Relaxed structures: CdZnSi2SbP3

In CdZnSi2SbP3 at 8 GPa, every Si atom was replaced by Ge, Sn or Pb. Each began in the structure of CdZnSi2SbP3, and the atoms and the lattice relaxed at 8 GPa within its symmetry.

CdZnSi2SbP3 (P1), at 8 GPa, relaxed in r2SCAN (our DFT code):
8
Lattice="-2.7195 2.7203 5.2305 2.8392 -2.755 5.3112 2.7376 2.7733 -5.2488" pbc="T T T"
P 1.547 1.494 -1.362
P 1.494 4 1.4
Si 0.122 2.838 2.687
Zn 2.7 -0.104 2.782
P 1.249 1.34 3.913
Cd -2.58 2.582 5.099
Si -0.03 0.079 5.208
Sb 1.411 -1.31 6.653

CdZnSi2SbP3 (P1), at 8 GPa, relaxed in LDA (our DFT code):
8
Lattice="-2.6815 2.6837 5.1966 2.7931 -2.7151 5.272 2.6979 2.7315 -5.2133" pbc="T T T"
P 1.504 1.474 -1.356
P 1.469 3.961 1.389
Si 0.116 2.798 2.665
Zn 2.65 -0.107 2.768
P 1.251 1.324 3.886
Cd -2.538 2.55 5.065
Si -0.031 0.082 5.173
Sb 1.382 -1.313 6.607

CdZnGe2SbP3 (P1), at 8 GPa, relaxed in r2SCAN (our DFT code):
8
Lattice="-2.7572 2.7447 5.3712 2.8446 -2.7793 5.4365 2.7781 2.8004 -5.3899" pbc="T T T"
P 1.511 1.506 -1.4
Sb 4.167 1.408 1.434
Ge 0.113 2.859 2.733
Zn 2.707 -0.113 2.854
P 1.317 1.345 4.01
Cd -2.617 2.626 5.231
Ge -0.036 0.082 5.353
P -1.278 1.312 6.813

CdZnGe2SbP3 (P1), at 8 GPa, relaxed in PBEsol (VASP):
8
Lattice="-2.745 2.7292 5.3553 2.8308 -2.7635 5.4197 2.7653 2.7839 -5.3738" pbc="T T T"
P 1.501 1.501 -1.4
Sb 4.138 1.378 1.434
Ge 0.113 2.839 2.719
Zn 2.685 -0.123 2.858
P 1.325 1.342 3.999
Cd -2.6 2.621 5.211
Ge -0.034 0.087 5.338
P -1.276 1.316 6.788

CdZnSn2SbP3 (P1), at 8 GPa, relaxed in r2SCAN (our DFT code):
8
Lattice="-2.8561 2.8216 5.6898 2.8786 -2.8692 5.7297 2.8817 2.895 -5.7155" pbc="T T T"
P 1.417 1.565 -1.496
Sb 4.244 1.271 1.491
Sn 0.076 2.933 2.859
Zn 2.73 -0.11 3.006
P 1.478 1.39 4.229
Cd -2.684 2.733 5.544
Sn -0.04 0.08 5.672
P -1.352 1.479 7.206

CdZnSn2SbP3 (P1), at 8 GPa, relaxed in PBEsol (VASP):
8
Lattice="-2.8461 2.7993 5.6621 2.8586 -2.8535 5.7003 2.8707 2.8782 -5.6911" pbc="T T T"
P 1.415 1.578 -1.502
Sb 4.203 1.208 1.478
Sn 0.054 2.897 2.832
Zn 2.677 -0.122 3.006
P 1.485 1.404 4.214
Cd -2.642 2.735 5.512
Sn -0.021 0.084 5.648
P -1.361 1.46 7.168

CdZnPb2SbP3 (P1), at 8 GPa, relaxed in r2SCAN (our DFT code):
8
Lattice="-2.9047 2.8337 5.829 2.8844 -2.9005 5.8572 2.935 2.9308 -5.8654" pbc="T T T"
P 1.39 1.609 -1.54
Sb 4.252 1.146 1.506
Pb 0.032 2.932 2.879
Zn 2.704 -0.126 3.098
P 1.556 1.424 4.321
Cd -2.69 2.781 5.666
Pb -0.012 0.083 5.826
P -1.403 1.544 7.378

CdZnPb2SbP3 (P1), at 8 GPa, relaxed in PBEsol (VASP):
8
Lattice="-2.9087 2.7868 5.7767 2.8522 -2.8786 5.7993 2.9321 2.9016 -5.8256" pbc="T T T"
P 1.42 1.701 -1.581
Sb 4.171 0.951 1.454
Pb -0.077 2.822 2.825
Zn 2.543 -0.146 3.104
P 1.567 1.504 4.298
Cd -2.557 2.824 5.613
Pb 0.078 0.079 5.795
P -1.454 1.437 7.308

CdZnPb2SbP3 (P1), at 8 GPa, relaxed in LDA (our DFT code):
8
Lattice="-2.8753 2.7794 5.7454 2.8288 -2.865 5.7697 2.9001 2.8896 -5.7911" pbc="T T T"
P 1.388 1.639 -1.544
Sb 4.138 1.018 1.456
Pb -0.03 2.832 2.818
Zn 2.586 -0.153 3.073
P 1.566 1.451 4.261
Cd -2.593 2.787 5.588
Pb 0.037 0.094 5.753
P -1.43 1.481 7.27
